Relaxed structures: W5MoN6

In W5MoN6, every W atom was replaced by Ti, V or Ta. Each began in the structure of W5MoN6, and the atoms and the lattice relaxed within its symmetry.

W5MoN6 (P-62m), relaxed in PBEsol (our DFT code):
{"group": "P-62m", "cell": {"a": 4.922, "c": 5.74}, "sites": [["Mo", "1a", 0, 0, 0], ["N", "6i", 0, 0.6636, 0.2533], ["W", "1b", 0, 0, 0.5], ["W", "2c", "1/3", "2/3", 0], ["W", "2d", "1/3", "2/3", 0.5]]}

W5MoN6 (P-62m), relaxed in BEEF-vdW (VASP):
{"group": "P-62m", "cell": {"a": 4.969, "c": 5.833}, "sites": [["Mo", "1a", 0, 0, 0], ["N", "6i", 0, 0.6633, 0.2544], ["W", "1b", 0, 0, 0.5], ["W", "2c", "1/3", "2/3", 0], ["W", "2d", "1/3", "2/3", 0.5]]}

Ti5MoN6 (P-62m), spin-polarized, relaxed in PBEsol (our DFT code):
{"group": "P-62m", "cell": {"a": 4.948, "c": 5.399}, "sites": [["Mo", "1a", 0, 0, 0], ["N", "6i", 0, 0.6673, 0.2506], ["Ti", "1b", 0, 0, 0.5], ["Ti", "2c", "1/3", "2/3", 0], ["Ti", "2d", "1/3", "2/3", 0.5]]}

Ti5MoN6 (P-62m), spin-polarized, relaxed in BEEF-vdW (VASP):
{"group": "P-62m", "cell": {"a": 5.01, "c": 5.473}, "sites": [["Mo", "1a", 0, 0, 0], ["N", "6i", 0, 0.6668, 0.2503], ["Ti", "1b", 0, 0, 0.5], ["Ti", "2c", "1/3", "2/3", 0], ["Ti", "2d", "1/3", "2/3", 0.5]]}

V5MoN6 (P-62m), relaxed in PBEsol (our DFT code):
{"group": "P-62m", "cell": {"a": 4.744, "c": 5.295}, "sites": [["Mo", "1a", 0, 0, 0], ["N", "6i", 0, 0.6613, 0.2528], ["V", "1b", 0, 0, 0.5], ["V", "2c", "1/3", "2/3", 0], ["V", "2d", "1/3", "2/3", 0.5]]}

V5MoN6 (P-62m), relaxed in BEEF-vdW (VASP):
{"group": "P-62m", "cell": {"a": 4.804, "c": 5.361}, "sites": [["Mo", "1a", 0, 0, 0], ["N", "6i", 0, 0.6617, 0.2525], ["V", "1b", 0, 0, 0.5], ["V", "2c", "1/3", "2/3", 0], ["V", "2d", "1/3", "2/3", 0.5]]}

Ta5MoN6 (P-62m), relaxed in PBEsol (our DFT code):
{"group": "P-62m", "cell": {"a": 5.051, "c": 5.706}, "sites": [["Mo", "1a", 0, 0, 0], ["N", "6i", 0, 0.665, 0.2483], ["Ta", "1b", 0, 0, 0.5], ["Ta", "2c", "1/3", "2/3", 0], ["Ta", "2d", "1/3", "2/3", 0.5]]}

Ta5MoN6 (P-62m), relaxed in BEEF-vdW (VASP):
{"group": "P-62m", "cell": {"a": 5.103, "c": 5.778}, "sites": [["Mo", "1a", 0, 0, 0], ["N", "6i", 0, 0.664, 0.2484], ["Ta", "1b", 0, 0, 0.5], ["Ta", "2c", "1/3", "2/3", 0], ["Ta", "2d", "1/3", "2/3", 0.5]]}

Ti5MoN6 (P-62m), held on the lattice of W5MoN6, spin-polarized, relaxed in r2SCAN (our DFT code):
{"group": "P-62m", "cell": {"a": 4.936, "c": 5.782}, "sites": [["Mo", "1a", 0, 0, 0], ["N", "6i", 0, 0.6676, 0.2497], ["Ti", "1b", 0, 0, 0.5], ["Ti", "2c", "1/3", "2/3", 0], ["Ti", "2d", "1/3", "2/3", 0.5]]}

Ti5MoN6 (P-62m), held on the lattice of W5MoN6, spin-polarized, relaxed in PBEsol (our DFT code):
{"group": "P-62m", "cell": {"a": 4.922, "c": 5.74}, "sites": [["Mo", "1a", 0, 0, 0], ["N", "6i", 0, 0.6682, 0.2502], ["Ti", "1b", 0, 0, 0.5], ["Ti", "2c", "1/3", "2/3", 0], ["Ti", "2d", "1/3", "2/3", 0.5]]}

Ti5MoN6 (P-62m), held on the lattice of W5MoN6, spin-polarized, relaxed in BEEF-vdW (VASP):
{"group": "P-62m", "cell": {"a": 4.969, "c": 5.833}, "sites": [["Mo", "1a", 0, 0, 0], ["N", "6i", 0, 0.6677, 0.2505], ["Ti", "1b", 0, 0, 0.5], ["Ti", "2c", "1/3", "2/3", 0], ["Ti", "2d", "1/3", "2/3", 0.5]]}
